Monoclinic BiSbIn6S12 from first principles

This crystal was derived from BiIn3S6 (P21/m) by replacing 50% of the Bi by Sb in an ordered pattern.

We optimised the atoms and lattice with plane-wave r2SCAN in VASP, keeping the symmetry. We then ran G0W0@r2SCAN (VASP) on the result.

Computing times, on virtual CPUs of a shared Intel Xeon server
Method | k-points | One run
r2SCAN (VASP) | 2×6×2 | not given
r2SCAN (GPAW) | 2×6×2 | 9.7 min on 8 CPUs
revTPSS (VASP) | 2×6×2 | not given
r2SCANh (VASP) | 1×3×1 | not given
HSE06 (PySCF) | 1×3×1 | not given
G0W0@r2SCAN (VASP) | 2×4×1 | not given
evGW@r2SCAN (VASP) | 1×3×1 | not given
One run is the wall time to compute the 20-atom cell from scratch, at fixed geometry with those k-points, plus any analysis of its bands, orbitals and charges, which differs between methods.

The G0W0@r2SCAN k-mesh misses a band edge, which was reached by a step of 0.19 eV along the r2SCAN bands. Spin-orbit coupling is left out of the properties listed below, though the crystal holds Bi and Sb. The formation energy's elemental references include the S8 molecule. A review of the runs doubts the band gap from HSE06 (PySCF), G0W0@r2SCAN (VASP) and evGW@r2SCAN (VASP), as the step to a band edge, which was taken from another method's bands, may not hold here.

The crystal is monoclinic (Pm). Its primitive cell in POSCAR format:
BiSbIn6S12
1.0
10.788 0 -0.1582
0 3.8851 0
-5.1534 0 11.5283
S In Sb Bi
12 6 1 1
Direct
0.0228 0.75 0.7584
0.9772 0.25 0.2484
0.1581 0.75 0.1109
0.866 0.25 0.9056
0.4763 0.75 0.7398
0.5213 0.25 0.2546
0.6552 0.75 0.5772
0.339 0.25 0.4145
0.6768 0.75 0.0703
0.328 0.25 0.9241
0.8519 0.75 0.4097
0.1418 0.25 0.5852
0.2681 0.75 0.7798
0.7261 0.25 0.212
0.4738 0.75 0.3656
0.5122 0.25 0.6239
0.8935 0.75 0.0418
0.1278 0.25 0.9743
0.0837 0.75 0.4103
0.9005 0.25 0.5939

At 0 K, the machine-learned potential PET-OMAD-S finds no imaginary vibration in a supercell of 80 atoms.

Property | Method and value
Band gap (eV) | r2SCAN gives 1.88, G0W0@r2SCAN gives 2.37
Formation energy (eV/atom) | r2SCAN gives −0.640
Volume per atom (Å³) | r2SCAN gives 24.00
Harmonic-mean electron mass (m_e) | r2SCAN gives 0.482

In r2SCAN the gap is nearly direct; the valence edge is mainly S p. evGW@r2SCAN tends to overestimate gaps. The self-consistent evGW@r2SCAN in the program VASP gives a band gap of 2.57 eV.